Relaxed structures: HfZr3O8

Biaxial strain was applied to HfZr3O8 in the (100) plane. Positive strain is tensile. The atoms and the rest of the lattice relaxed, so that the only stress is the imposed one.

HfZr3O8 (P-4m2), +0.75% biaxial strain in the (100) plane, relaxed in PBE (VASP):
{"group": "Pmm2", "cell": {"a": 3.593, "b": 3.641, "c": 10.614}, "sites": [["Hf", "1a", 0, 0, 0.4993], ["O", "1b", 0, 0.5, 0.1546], ["O", "1b", 0, 0.5, 0.4059], ["O", "1b", 0, 0.5, 0.6528], ["O", "1b", 0, 0.5, 0.9041], ["O", "1c", 0.5, 0, 0.0963], ["O", "1c", 0.5, 0, 0.3469], ["O", "1c", 0.5, 0, 0.5944], ["O", "1c", 0.5, 0, 0.8451], ["Zr", "1a", 0, 0, 0.9993], ["Zr", "1d", 0.5, 0.5, 0.2515], ["Zr", "1d", 0.5, 0.5, 0.7497]]}

HfZr3O8 (P-4m2), +1.5% biaxial strain in the (100) plane, relaxed in PBE (VASP):
{"group": "Pmm2", "cell": {"a": 3.572, "b": 3.668, "c": 10.693}, "sites": [["Hf", "1a", 0, 0, 0.4985], ["O", "1b", 0, 0.5, 0.1559], ["O", "1b", 0, 0.5, 0.4073], ["O", "1b", 0, 0.5, 0.654], ["O", "1b", 0, 0.5, 0.9055], ["O", "1c", 0.5, 0, 0.0951], ["O", "1c", 0.5, 0, 0.3457], ["O", "1c", 0.5, 0, 0.5933], ["O", "1c", 0.5, 0, 0.8438], ["Zr", "1a", 0, 0, 0.9985], ["Zr", "1d", 0.5, 0.5, 0.2522], ["Zr", "1d", 0.5, 0.5, 0.7504]]}

HfZr3O8 (P-4m2), +2.25% biaxial strain in the (100) plane, relaxed in PBE (VASP):
{"group": "Pmm2", "cell": {"a": 3.552, "b": 3.695, "c": 10.772}, "sites": [["Hf", "1a", 0, 0, 0.4976], ["O", "1b", 0, 0.5, 0.1573], ["O", "1b", 0, 0.5, 0.4085], ["O", "1b", 0, 0.5, 0.6554], ["O", "1b", 0, 0.5, 0.9067], ["O", "1c", 0.5, 0, 0.0937], ["O", "1c", 0.5, 0, 0.3445], ["O", "1c", 0.5, 0, 0.5919], ["O", "1c", 0.5, 0, 0.8425], ["Zr", "1a", 0, 0, 0.9976], ["Zr", "1d", 0.5, 0.5, 0.253], ["Zr", "1d", 0.5, 0.5, 0.7512]]}

HfZr3O8 (P-4m2), +2.25% biaxial strain in the (100) plane, other dimensions held, relaxed in PBE (VASP):
{"group": "Pmm2", "cell": {"a": 3.614, "b": 3.695, "c": 10.772}, "sites": [["Hf", "1a", 0, 0, 0.4985], ["O", "1b", 0, 0.5, 0.1586], ["O", "1b", 0, 0.5, 0.4095], ["O", "1b", 0, 0.5, 0.6567], ["O", "1b", 0, 0.5, 0.9077], ["O", "1c", 0.5, 0, 0.0924], ["O", "1c", 0.5, 0, 0.3435], ["O", "1c", 0.5, 0, 0.5906], ["O", "1c", 0.5, 0, 0.8415], ["Zr", "1a", 0, 0, 0.9986], ["Zr", "1d", 0.5, 0.5, 0.2522], ["Zr", "1d", 0.5, 0.5, 0.7504]]}
